Relaxed structures: IrCu

One point defect at a time was put into IrCu: Cu vacancy; Ir vacancy. The perfect cell has 36 atoms. Its lattice was held, and the atoms relaxed.

A neutral Cu vacancy in IrCu (P-6m2), 36-atom cell, relaxed in PBEsol (VASP):
{"group": "P-6m2", "cell": {"a": 7.964, "c": 8.551}, "sites": [["Cu", "1b", 0, 0, 0.5], ["Cu", "1c", "1/3", "2/3", 0], ["Cu", "1d", "1/3", "2/3", 0.5], ["Cu", "1e", "2/3", "1/3", 0], ["Cu", "1f", "2/3", "1/3", 0.5], ["Cu", "6l", 0.3294, 0.001, 0], ["Cu", "6m", 0.3335, 0.0003, 0.5], ["Ir", "6n", 0.2191, 0.1096, 0.2495], ["Ir", "6n", 0.2216, 0.4433, 0.2485], ["Ir", "6n", 0.5556, 0.1112, 0.2488]]}

A neutral Ir vacancy in IrCu (P-6m2), 36-atom cell, relaxed in PBEsol (VASP):
{"group": "P-6m2", "cell": {"a": 7.964, "c": 8.551}, "sites": [["Cu", "6n", 0.1101, 0.2202, 0.2432], ["Cu", "6n", 0.1116, 0.5558, 0.2512], ["Cu", "6n", 0.4401, 0.2201, 0.249], ["Ir", "1b", 0, 0, 0.5], ["Ir", "1c", "1/3", "2/3", 0], ["Ir", "1d", "1/3", "2/3", 0.5], ["Ir", "1e", "2/3", "1/3", 0], ["Ir", "1f", "2/3", "1/3", 0.5], ["Ir", "6l", 0.3351, 0.0006, 0], ["Ir", "6m", 0.0002, 0.3324, 0.5]]}
